CrIrS (Cmcm)

This crystal was modelled from CrIrTe (Cmcm) by replacing Te by S.

Method
Structure relaxed by r2SCAN+D3(BJ) in our DFT code. Also run on that structure: the hybrid HSE12 (our DFT code). Relaxed separately: the hybrid HSE06+D3(BJ) (our DFT code) and rVV10 (our DFT code).

Computing times, on virtual CPUs of a shared AMD EPYC server
Method | k-points | One run
r2SCAN+D3(BJ) (our DFT code) | 10×10×10 | 80 s on 1 CPU
rVV10 (our DFT code) | 10×10×10 | 51 s on 1 CPU
HSE12 (our DFT code) | 8×8×8 | 56 s on 6 CPUs
HSE06+D3(BJ) (our DFT code) | 8×8×8 | 48 s on 6 CPUs
PBEsol+DMFT (w2dynamics) | 10×10×10 | not given
One run is the wall time to compute the 6-atom cell from scratch, at fixed geometry with those k-points, plus any analysis of its bands, orbitals and charges, which differs between methods. DMFT's k-points and times are for primitive cells, which can have fewer atoms, and one run covers its bands and all the iterations of its loop.

The properties listed below are for a state with no moment on Cr. Bulk CrIrS was computed without spin, since parallel spins gain little or nothing in it. At its relaxed geometry under rVV10, an antiparallel start keeps its moments and ends about 5 meV per magnetic atom lower, which may be the k-mesh's error, so whether it is magnetic is left open. The formation energy's elemental references include the S8 molecule. HSE06+D3(BJ) (our DFT code): In tests on layered crystals, this functional made a layer's own lattice about 1% too small, and put the layers about 3% too close. HSE06+D3(BJ) tends to make a metal's bands too wide and its moments too large, so a GGA is often nearer to measurement. HSE12 tends to make a metal's bands too wide and its moments too large, so a GGA is often nearer to measurement. HSE12 is a refit of the screened hybrid HSE06, with more exact exchange. The density of states is a broadened average over interpolated bands, and can be 20% or more from the value at the Fermi level itself.

Structure
Orthorhombic, Cmcm (No. 63), with a = 3.660 Å, b = 14.163 Å, c = 3.745 Å
Cr 4c (0, 0.0521, 3/4)
S 4c (0, 0.3326, 1/4)
Ir 4c (0, 0.5648, 1/4)

Properties
Property | r2SCAN+D3(BJ) | HSE06+D3(BJ) | rVV10 | HSE12
Formation energy (eV/atom) | −0.320 | −0.037 | −0.343 | n/a
Volume per atom (Å³) | 16.18 | 15.27 | 16.94 | n/a
Bulk modulus (GPa) | n/a | n/a | 71 | n/a
Density of states at E_F (states/eV per atom) | 0.52 | 0.34 | 0.60 | 0.26
Shear modulus (GPa) | n/a | n/a | 49 | n/a
Highest phonon at Γ (cm⁻¹) | 375 | 396 | 350 | n/a

It has no band gap in r2SCAN+D3(BJ), and the states at the Fermi level are mainly Cr d and Ir d. It has none in HSE12 or HSE06+D3(BJ) either. VdW-DF2 in the program VASP disagrees on the volume per atom, giving 18.33 Å³. Dynamical mean-field theory (PBEsol+DMFT in w2dynamics; U = 4.5 eV and J = 0.7 eV on Cr d; a static U of 3 eV on S p) describes the paramagnet at 600 K. Such results depend on U and J, and some true Mott insulators stay metals. The paramagnet is a Fermi liquid. It has a mass enhancement of 1.2 and no large unscreened d moment.

Stability
At 0 K, r2SCAN+D3(BJ) finds no imaginary vibration at the zone centre.